Crystal record: CuHg2BS4 (I-4)

The starting structure is a calculated one from the Alexandria database (agm004786315).

Method
Structure relaxed by r2SCAN in our DFT code. Also run on that structure: the hybrid HSE06 (our DFT code) and the hybrid HSE12+SOC (our DFT code). Relaxed separately: PBEsol (our DFT code).

Computing times, on virtual CPUs of a shared AMD EPYC server
Method | k-points | One run
r2SCAN (our DFT code) | 6×6×6 | 60 s on 1 CPU
r2SCAN (VASP) | 6×6×6 | not given
PBEsol (our DFT code) | 6×6×6 | 34 s on 1 CPU
SCAN+rVV10 (VASP) | 6×6×6 | not given
r2SCAN+rVV10 (our DFT code) | 6×6×6 | 33 s on 1 CPU
HSE12+SOC (our DFT code) | 4×4×4 | 4.5 min on 4 CPUs
HSE06 (our DFT code) | 4×4×4 | 48 s on 2 CPUs
One run is the wall time to compute the 8-atom cell from scratch, at fixed geometry with those k-points, plus any analysis of its bands, orbitals and charges, which differs between methods.

The formation energy's elemental references include the S8 molecule. HSE12 is a refit of the screened hybrid HSE06, with more exact exchange.

Properties
Property | Method and value
Band gap (eV) | r2SCAN gives 0.44, HSE06 gives 1.25, PBEsol gives 0.27, HSE12+SOC gives 1.59
Formation energy (eV/atom) | r2SCAN gives −0.329, PBEsol gives −0.293
Volume per atom (Å³) | r2SCAN gives 19.22, PBEsol gives 18.73
Bulk modulus (GPa) | PBEsol gives 84
Harmonic-mean electron mass (m_e) | r2SCAN gives 0.103
Harmonic-mean hole mass (m_e) | r2SCAN gives 0.25
Shear modulus (GPa) | PBEsol gives 30
Debye temperature from elasticity (K) | PBEsol gives 265
Highest TO phonon at Γ (cm⁻¹) | PBEsol gives 615

In r2SCAN the gap is direct; the valence edge is mainly S p and Cu d; the conduction edge is mainly Hg s and S s.

Stability
At 0 K, PBEsol finds no imaginary vibration at the zone centre.

Structure
The crystal is tetragonal (I-4). Its primitive cell in extended XYZ format, in Å:
8
Lattice="-2.7474 2.7474 5.0937 2.7474 -2.7474 5.0937 2.7474 2.7474 -5.0937" pbc="T T T"
B 0 2.747 2.547
S -1.212 1.766 3.707
S 1.766 1.212 6.481
S 3.959 0.981 -1.387
S 0.981 1.536 1.387
Cu 0 0 0
Hg 0 0 5.094
Hg 2.747 0 2.547

Cu has 4 S at 2.29 Å; Hg has 4 S at 2.55 to 2.61 Å; B has 4 S at 1.94 Å.